Relaxed structures: Au4Cu3

Films of Au4Cu3 with (100) faces were cut to different thicknesses. Each has the bulk's composition, and bare surfaces. The in-plane lattice was held at the bulk's, and all atoms relaxed.

The (100) surface of Au4Cu3 (I4/mmm), 4.4 Å film, relaxed in r2SCAN:
21
Lattice="24.208 0 0 0 2.9416 0 0 0 15.9167" pbc="T T F"
Au 8.209 1.471 6.377
Au 15.999 1.471 6.377
Au 1.566 1.471 6.466
Au 22.642 1.471 6.466
Cu 5.382 1.471 6.704
Cu 18.826 1.471 6.704
Cu 12.104 1.471 6.798
Cu 0 0 7.958
Au 3.6 0 7.958
Cu 6.829 0 7.958
Au 10.217 0 7.958
Au 13.991 0 7.958
Cu 17.379 0 7.958
Au 20.608 0 7.958
Cu 12.104 1.471 9.119
Cu 5.382 1.471 9.212
Cu 18.826 1.471 9.212
Au 1.566 1.471 9.45
Au 8.209 1.471 9.539
Au 15.999 1.471 9.539
Au 22.642 1.471 9.45

The (100) surface of Au4Cu3 (I4/mmm), 4.4 Å film, relaxed in PBEsol:
21
Lattice="24.0104 0 0 0 2.9168 0 0 0 15.9167" pbc="T T F"
Au 8.145 1.458 6.434
Au 15.865 1.458 6.434
Au 1.528 1.458 6.459
Au 22.482 1.458 6.459
Cu 5.262 1.458 6.692
Cu 18.748 1.458 6.692
Cu 12.005 1.458 6.796
Cu 0 0 7.958
Au 3.499 0 7.958
Cu 6.698 0 7.958
Au 10.127 0 7.958
Au 13.883 0 7.958
Cu 17.313 0 7.958
Au 20.511 0 7.958
Cu 12.005 1.458 9.121
Cu 5.262 1.458 9.224
Cu 18.748 1.458 9.224
Au 1.528 1.458 9.458
Au 8.145 1.458 9.483
Au 15.865 1.458 9.483
Au 22.482 1.458 9.458

The (100) surface of Au4Cu3 (I4/mmm), 5.8 Å film, relaxed in r2SCAN:
28
Lattice="24.208 0 0 0 2.9416 0 0 0 17.375" pbc="T T F"
Au 8.198 1.471 6.452
Au 16.01 1.471 6.452
Cu 12.104 1.471 6.624
Au 1.398 1.471 6.682
Cu 5.656 1.471 6.739
Cu 18.552 1.471 6.739
Au 22.81 1.471 6.682
Au 3.642 0 7.466
Au 20.566 0 7.466
Au 10.258 0 7.669
Au 13.95 0 7.669
Cu 6.979 0 8.23
Cu 17.229 0 8.23
Cu 0 0 8.336
Cu 12.104 1.471 9.039
Cu 5.125 1.471 9.145
Cu 19.083 1.471 9.145
Au 1.846 1.471 9.706
Au 22.362 1.471 9.706
Au 8.462 1.471 9.909
Au 15.746 1.471 9.909
Cu 6.448 0 10.636
Cu 17.76 0 10.636
Au 10.706 0 10.693
Au 13.502 0 10.693
Cu 0 0 10.751
Au 3.906 0 10.923
Au 20.302 0 10.923

The (100) surface of Au4Cu3 (I4/mmm), 5.8 Å film, relaxed in PBEsol:
28
Lattice="24.0104 0 0 0 2.9168 0 0 0 17.375" pbc="T T F"
Au 8.148 1.458 6.477
Au 15.862 1.458 6.477
Au 1.388 1.458 6.626
Au 22.623 1.458 6.626
Cu 5.595 1.458 6.742
Cu 12.005 1.458 6.709
Cu 18.416 1.458 6.742
Au 3.584 0 7.511
Au 20.426 0 7.511
Au 10.15 0 7.773
Au 13.86 0 7.773
Cu 6.919 0 8.228
Cu 17.091 0 8.228
Cu 0 0 8.271
Cu 5.086 1.458 9.147
Cu 12.005 1.458 9.104
Cu 18.924 1.458 9.147
Au 1.855 1.458 9.602
Au 22.155 1.458 9.602
Au 8.421 1.458 9.864
Au 15.59 1.458 9.864
Cu 6.41 0 10.633
Cu 17.6 0 10.633
Cu 0 0 10.666
Au 10.618 0 10.749
Au 13.393 0 10.749
Au 3.857 0 10.898
Au 20.153 0 10.898

The (100) surface of Au4Cu3 (I4/mmm), 7.3 Å film, relaxed in r2SCAN:
35
Lattice="24.208 0 0 0 2.9416 0 0 0 18.8333" pbc="T T F"
Au 1.39 1.471 6.455
Cu 5.458 1.471 6.499
Cu 18.751 1.471 6.499
Au 22.818 1.471 6.455
Au 8.021 1.471 6.557
Au 16.187 1.471 6.557
Cu 12.104 1.471 6.96
Au 3.597 0 7.504
Au 20.611 0 7.504
Au 10.231 0 7.862
Au 13.977 0 7.862
Cu 0 0 8.163
Cu 6.438 0 8.163
Cu 17.77 0 8.163
Au 1.882 1.471 9.417
Cu 4.802 1.471 9.417
Au 8.28 1.471 9.417
Cu 12.104 1.471 9.417
Au 15.928 1.471 9.417
Cu 19.406 1.471 9.417
Au 22.326 1.471 9.417
Cu 0 0 10.67
Cu 6.438 0 10.67
Cu 17.77 0 10.67
Au 10.231 0 10.971
Au 13.977 0 10.971
Au 3.597 0 11.329
Au 20.611 0 11.329
Cu 12.104 1.471 11.874
Cu 5.458 1.471 12.335
Au 8.021 1.471 12.276
Au 16.187 1.471 12.276
Cu 18.751 1.471 12.335
Au 1.39 1.471 12.379
Au 22.818 1.471 12.379

The (100) surface of Au4Cu3 (I4/mmm), 7.3 Å film, relaxed in PBEsol:
35
Lattice="24.0104 0 0 0 2.9168 0 0 0 18.8333" pbc="T T F"
Au 1.381 1.458 6.492
Cu 5.429 1.458 6.477
Cu 18.581 1.458 6.477
Au 22.629 1.458 6.492
Au 7.988 1.458 6.596
Au 16.023 1.458 6.596
Cu 12.005 1.458 6.958
Au 3.577 0 7.503
Au 20.434 0 7.503
Au 10.147 0 7.897
Au 13.863 0 7.897
Cu 0 0 8.184
Cu 6.374 0 8.163
Cu 17.637 0 8.163
Au 1.899 1.458 9.417
Cu 4.75 1.458 9.417
Au 8.204 1.458 9.417
Cu 12.005 1.458 9.417
Au 15.806 1.458 9.417
Cu 19.261 1.458 9.417
Au 22.111 1.458 9.417
Cu 0 0 10.649
Cu 6.374 0 10.67
Cu 17.637 0 10.67
Au 10.147 0 10.936
Au 13.863 0 10.936
Au 3.577 0 11.33
Au 20.434 0 11.33
Cu 12.005 1.458 11.875
Au 7.988 1.458 12.237
Au 16.023 1.458 12.237
Au 1.381 1.458 12.341
Au 22.629 1.458 12.341
Cu 5.429 1.458 12.356
Cu 18.581 1.458 12.356
